Computed properties of BaCuSi2 (Pmmn)

BaCuSi2 was built from BaPtSi2 (Pmmn) by replacing Pt by Cu.

We optimised the atoms and lattice with plane-wave r2SCAN in our DFT code, keeping the symmetry. For comparison we relaxed it with the hybrid HSE06 (our DFT code), PBEsol (our DFT code) and the machine-learned potential PET-OMat-S.

Computing times, on virtual CPUs of a shared Intel Xeon server
Method | k-points | One run
r2SCAN (our DFT code) | 9×5×6 | 2 min on 1 CPU
PBEsol (our DFT code) | 9×5×6 | 85 s on 1 CPU
r2SCAN+rVV10 (our DFT code) | 9×5×6 | 79 s on 1 CPU
HSE06 (our DFT code) | 7×4×5 | 3.4 min on 2 CPUs
PET-OMat-S | n/a | under 1 s on 1 CPU
One run is the wall time to compute the 8-atom cell from scratch, at fixed geometry with those k-points, plus any analysis of its bands, orbitals and charges, which differs between methods.

HSE06 tends to make a metal's bands too wide and its moments too large, so a GGA is often nearer to measurement. The density of states is a broadened average over interpolated bands, and can be 20% or more from the value at the Fermi level itself.

The crystal is orthorhombic (Pmmn). Its primitive cell in POSCAR format:
BaCuSi2
1.0
4.0869 0 0
0 6.5225 0
0 0 6.5488
Si Ba Cu
4 2 2
Direct
0.5 0.3101 0.6351
0 0.1899 0.3649
0.5 0.6899 0.6351
0 0.8101 0.3649
0.5 0.5 0.124
0 0 0.876
0.5 0 0.4184
0 0.5 0.5816

Property | Method and value
Formation energy (eV/atom) | r2SCAN gives −0.331, HSE06 gives −0.284, PBEsol gives −0.363, PET-OMat-S gives −0.273
Volume per atom (Å³) | r2SCAN gives 21.82, HSE06 gives 22.00, PBEsol gives 21.08, PET-OMat-S gives 22.16
Bulk modulus (GPa) | PBEsol gives 62
Density of states at E_F (states/eV per atom) | r2SCAN gives 0.27, HSE06 gives 0.30, PBEsol gives 0.31
Shear modulus (GPa) | PBEsol gives 29
Debye temperature from elasticity (K) | PBEsol gives 290
Highest phonon at Γ (cm⁻¹) | PBEsol gives 353, PET-OMat-S gives 350

It has no band gap in r2SCAN, and the states at the Fermi level are mainly Si p and Ba d. It has none in HSE06 either.

At 0 K, PBEsol finds an imaginary vibration in a supercell of 96 atoms, which may only come from too few k-points, though PBEsol in the program Quantum ESPRESSO finds no imaginary vibration at the zone centre.